Relaxed structures: InBCO

In a sheet of InBCO, every In atom was replaced by Sc or Ga. Each began in the structure of InBCO, and the atoms and the in-plane lattice relaxed within its symmetry.

A sheet of ScBCO, held on the lattice of InBCO, relaxed in PBEsol (VASP):
4
Lattice="2.9837 0 0 -1.4919 2.584 0 0 0 16.123" pbc="T T F"
B 0 0 6.536
C 1.492 0.861 6.563
Sc 1.492 0.861 8.757
O 0 0 9.599
